Hexagonal Co4GePb from first principles

Co4GePb was modelled from Co4GaBi (P-6m2; itself made from Co2Ge by substitution) by replacing Ga by Ge, then replacing Bi by Pb.

Method
Quantum ESPRESSO relaxed the cell in PBE, with GBRV 1.5 ultrasoft PBE pseudopotentials, cutoffs of 45 Ry for the orbitals and 360 Ry for the density, and Gaussian smearing of 0.1 eV. That geometry also served for LDA (GPAW). A copy was also relaxed with the machine-learned potential SevenNet-0.

Computing times, on virtual CPUs of a shared server
Method | k-points | One run
PBE (Quantum ESPRESSO) | 11×11×8 | 3.2 min on 8 CPUs
LDA (GPAW) | 11×11×8 | not given
SevenNet-0 | n/a | under 1 s on 1 CPU
One run is the wall time to compute the 6-atom cell from scratch, at fixed geometry with those k-points, plus any analysis of its bands, orbitals and charges, which differs between methods.

A machine-learned potential finds that this structure, once disturbed, distorts and gains at least 111 meV per atom. The density of states is a broadened average over interpolated bands, and can be 20% or more from the value at the Fermi level itself. The spins were started parallel, and another order may lie lower.

Structure
data_Co4GePb
_symmetry_space_group_name_H-M 'P-6m2'
_symmetry_Int_Tables_number 187
_cell_length_a 4.239
_cell_length_b 4.239
_cell_length_c 5.174
_cell_angle_alpha 90
_cell_angle_beta 90
_cell_angle_gamma 120
loop_
_atom_site_label
_atom_site_fract_x
_atom_site_fract_y
_atom_site_fract_z
Co1 0.3333 0.6667 0
Co2 0.6667 0.3333 0.2704
Co3 0 0 0.5
Ge1 0.3333 0.6667 0.5
Pb1 0 0 0

Stability
At 0 K, SevenNet-0 finds it unstable against strain. In PBE it is unstable against its elements.

Properties
Method | Formation energy (eV/atom) | Spin moment per atom (μB) | Volume per atom (Å³) | Density of states at E_F (states/eV per atom)
PBE | 0.369 | 0.59 | 13.42 | 1.69
SevenNet-0 | 0.249 | n/a | 13.37 | n/a
LDA | n/a | 0.45 | n/a | 1.69

It has no band gap in PBE, and the states at the Fermi level are mainly Co d.